Relaxed structures: Sc6ZnSnN8

In Sc6ZnSnN8, one Sc atom in 12 (site 2 of 3) was replaced by Y or Hf. All runs used one cell of 32 atoms, in which the atoms and the lattice relaxed.

Sc6ZnSnN8 (P-42m), relaxed in r2SCAN (VASP):
{"group": "P-42m", "cell": {"a": 4.878, "c": 9.646}, "sites": [["N", "4n", 0.2486, 0.2486, 0.8765], ["N", "4n", 0.2513, 0.2513, 0.3743], ["Sc", "1b", 0.5, 0.5, 0.5], ["Sc", "1d", 0.5, 0.5, 0], ["Sc", "4m", 0, 0.5, 0.2584], ["Sn", "1a", 0, 0, 0], ["Zn", "1c", 0, 0, 0.5]]}

Sc6ZnSnN8 (P-42m), relaxed in PBEsol (Quantum ESPRESSO):
{"group": "P-42m", "cell": {"a": 4.845, "c": 9.559}, "sites": [["N", "4n", 0.25, 0.25, 0.8756], ["N", "4n", 0.2513, 0.2513, 0.3745], ["Sc", "1b", 0.5, 0.5, 0.5], ["Sc", "1d", 0.5, 0.5, 0], ["Sc", "4m", 0, 0.5, 0.2587], ["Sn", "1a", 0, 0, 0], ["Zn", "1c", 0, 0, 0.5]]}

Sc6ZnSnN8 (P-42m), relaxed in BEEF-vdW (VASP):
{"group": "P-42m", "cell": {"a": 4.912, "c": 9.728}, "sites": [["N", "4n", 0.2501, 0.2501, 0.8759], ["N", "4n", 0.2536, 0.2536, 0.3729], ["Sc", "1b", 0.5, 0.5, 0.5], ["Sc", "1d", 0.5, 0.5, 0], ["Sc", "4m", 0, 0.5, 0.2581], ["Sn", "1a", 0, 0, 0], ["Zn", "1c", 0, 0, 0.5]]}

Y substituting for Sc (site 2 of 3) in Sc6ZnSnN8 (P-42m), 1 in 12, relaxed in r2SCAN (VASP):
{"group": "I-4m2", "cell": {"a": 6.957, "c": 19.26}, "sites": [["N", "8i", 0, 0.2371, 0.6839], ["N", "8i", 0, 0.2485, 0.1885], ["N", "8i", 0, 0.2501, 0.9364], ["N", "8i", 0, 0.2544, 0.4392], ["Sc", "2c", 0, 0.5, 0.25], ["Sc", "4f", 0, 0.5, 0.5019], ["Sc", "16j", 0.2471, 0.2522, 0.3806], ["Sn", "4e", 0, 0, 0.2506], ["Y", "2d", 0, 0.5, 0.75], ["Zn", "2a", 0, 0, 0], ["Zn", "2b", 0, 0, 0.5]]}

Y substituting for Sc (site 2 of 3) in Sc6ZnSnN8 (P-42m), 1 in 12, relaxed in PBEsol (Quantum ESPRESSO):
{"group": "I-4m2", "cell": {"a": 6.911, "c": 19.084}, "sites": [["N", "8i", 0, 0.2379, 0.6833], ["N", "8i", 0, 0.2499, 0.188], ["N", "8i", 0, 0.2501, 0.9365], ["N", "8i", 0, 0.2545, 0.4394], ["Sc", "2c", 0, 0.5, 0.25], ["Sc", "4f", 0, 0.5, 0.5021], ["Sc", "16j", 0.247, 0.2523, 0.3808], ["Sn", "4e", 0, 0, 0.2504], ["Y", "2d", 0, 0.5, 0.75], ["Zn", "2a", 0, 0, 0], ["Zn", "2b", 0, 0, 0.5]]}

Y substituting for Sc (site 2 of 3) in Sc6ZnSnN8 (P-42m), 1 in 12, relaxed in BEEF-vdW (VASP):
{"group": "I-4m2", "cell": {"a": 7.003, "c": 19.445}, "sites": [["N", "8i", 0, 0.2385, 0.6837], ["N", "8i", 0, 0.2501, 0.1882], ["N", "8i", 0, 0.2526, 0.9357], ["N", "8i", 0, 0.2566, 0.4385], ["Sc", "2c", 0, 0.5, 0.25], ["Sc", "4f", 0, 0.5, 0.5019], ["Sc", "16j", 0.2472, 0.2521, 0.3804], ["Sn", "4e", 0, 0, 0.2505], ["Y", "2d", 0, 0.5, 0.75], ["Zn", "2a", 0, 0, 0], ["Zn", "2b", 0, 0, 0.5]]}

Hf substituting for Sc (site 2 of 3) in Sc6ZnSnN8 (P-42m), 1 in 12, relaxed in r2SCAN (VASP):
{"group": "I-4m2", "cell": {"a": 6.918, "c": 19.324}, "sites": [["Hf", "2d", 0, 0.5, 0.75], ["N", "8i", 0, 0.2498, 0.4373], ["N", "8i", 0, 0.2511, 0.9376], ["N", "8i", 0, 0.2522, 0.1867], ["N", "8i", 0, 0.2546, 0.6898], ["Sc", "2c", 0, 0.5, 0.25], ["Sc", "4f", 0, 0.5, 0.0003], ["Sc", "16j", 0.2495, 0.2498, 0.1201], ["Sn", "4e", 0, 0, 0.2473], ["Zn", "2a", 0, 0, 0], ["Zn", "2b", 0, 0, 0.5]]}

Hf substituting for Sc (site 2 of 3) in Sc6ZnSnN8 (P-42m), 1 in 12, relaxed in PBEsol (Quantum ESPRESSO):
{"group": "I-4m2", "cell": {"a": 6.877, "c": 19.143}, "sites": [["Hf", "2d", 0, 0.5, 0.75], ["N", "8i", 0, 0.2503, 0.4377], ["N", "8i", 0, 0.2511, 0.9376], ["N", "8i", 0, 0.2535, 0.6889], ["N", "8i", 0, 0.2538, 0.1862], ["Sc", "2c", 0, 0.5, 0.25], ["Sc", "4f", 0, 0.5, 0.0001], ["Sc", "16j", 0.2494, 0.2502, 0.1198], ["Sn", "4e", 0, 0, 0.247], ["Zn", "2a", 0, 0, 0], ["Zn", "2b", 0, 0, 0.5]]}

Hf substituting for Sc (site 2 of 3) in Sc6ZnSnN8 (P-42m), 1 in 12, relaxed in BEEF-vdW (VASP):
{"group": "I-4m2", "cell": {"a": 6.971, "c": 19.497}, "sites": [["Hf", "2d", 0, 0.5, 0.75], ["N", "8i", 0, 0.2523, 0.4368], ["N", "8i", 0, 0.2533, 0.9369], ["N", "8i", 0, 0.2544, 0.1862], ["N", "8i", 0, 0.2568, 0.689], ["Sc", "2c", 0, 0.5, 0.25], ["Sc", "4f", 0, 0.5, 0.0002], ["Sc", "16j", 0.2493, 0.2499, 0.1201], ["Sn", "4e", 0, 0, 0.2473], ["Zn", "2a", 0, 0, 0], ["Zn", "2b", 0, 0, 0.5]]}
